Relaxed structures: PbCdTe2

Films of PbCdTe2 with (10-10) faces were cut to different thicknesses. Each has the bulk's composition, and bare surfaces. Indices refer to the conventional cell of the ordered crystal (R-3m). The in-plane lattice was held at the bulk's, and all atoms relaxed.

The (10-10) surface of PbCdTe2 (R-3m), 3.9 Å film, relaxed in PBE:
12
Lattice="21.9143 0 0 0 4.4951 0 0 0 15.5935" pbc="T T F"
Te 2.328 2.048 5.851
Pb 18.286 2.048 6.131
Cd 21.712 2.048 6.689
Te 12.656 2.048 7.272
Te 20.013 4.295 7.52
Pb 3.571 4.295 7.797
Cd 14.528 4.295 7.797
Te 9.044 4.295 8.074
Te 16.401 2.048 8.321
Cd 7.345 2.048 8.905
Pb 10.771 2.048 9.463
Te 4.814 2.048 9.743

The (10-10) surface of PbCdTe2 (R-3m), 5.2 Å film, relaxed in PBE:
16
Lattice="21.9143 0 0 0 4.4951 0 0 0 16.8903" pbc="T T F"
Te 1.652 2.048 6.104
Te 13.98 2.048 6.897
Pb 17.324 2.048 6.922
Te 19.52 4.295 6.994
Cd 7.364 2.048 7.352
Te 9.015 4.295 7.363
Pb 2.739 4.295 7.863
Cd 21.717 2.048 8.251
Cd 14.644 4.295 8.64
Pb 11.709 2.048 9.027
Te 5.432 2.048 9.527
Cd 7.084 4.295 9.538
Te 16.842 2.048 9.896
Te 0.467 4.295 9.993
Pb 19.038 4.295 9.969
Te 12.796 4.295 10.787

The (10-10) surface of PbCdTe2 (R-3m), 6.5 Å film, relaxed in PBE:
20
Lattice="21.9143 0 0 0 4.4951 0 0 0 18.1871" pbc="T T F"
Te 0.532 2.048 6.41
Pb 2.623 4.295 6.653
Te 9.841 4.295 6.763
Cd 8.135 2.048 7.024
Te 5.349 2.048 7.265
Te 13.786 2.048 7.621
Pb 17.344 2.048 8.022
Te 19.404 4.295 8.499
Cd 7.102 4.295 9.01
Pb 10.876 2.048 9.094
Cd 21.833 2.048 9.094
Cd 14.65 4.295 9.177
Te 2.348 4.295 9.688
Pb 4.408 2.048 10.165
Te 7.966 2.048 10.566
Te 16.403 2.048 10.923
Cd 13.618 2.048 11.164
Te 11.911 4.295 11.424
Pb 19.129 4.295 11.534
Te 21.22 2.048 11.777

The (10-10) surface of PbCdTe2 (R-3m), 7.8 Å film, relaxed in PBE:
24
Lattice="21.9143 0 0 0 4.4951 0 0 0 19.4839" pbc="T T F"
Te 1.956 2.048 5.823
Te 13.372 2.048 6.269
Pb 18.432 2.048 6.983
Pb 3.53 4.295 7.202
Te 9.051 4.295 7.195
Cd 14.376 4.295 7.7
Te 20.205 4.295 8.026
Cd 0.817 2.048 8.373
Cd 8.007 2.048 8.547
Pb 11.293 2.048 8.497
Te 16.284 2.048 9.096
Te 5.278 2.048 9.531
Te 1.864 4.295 9.953
Te 12.773 4.295 10.387
Cd 21.05 4.295 10.937
Pb 17.764 4.295 10.986
Cd 6.325 4.295 11.111
Te 8.852 2.048 11.458
Cd 14.681 2.048 11.784
Pb 3.613 2.048 12.282
Te 20.006 2.048 12.289
Pb 10.625 4.295 12.501
Te 15.685 4.295 13.215
Te 5.187 4.295 13.661
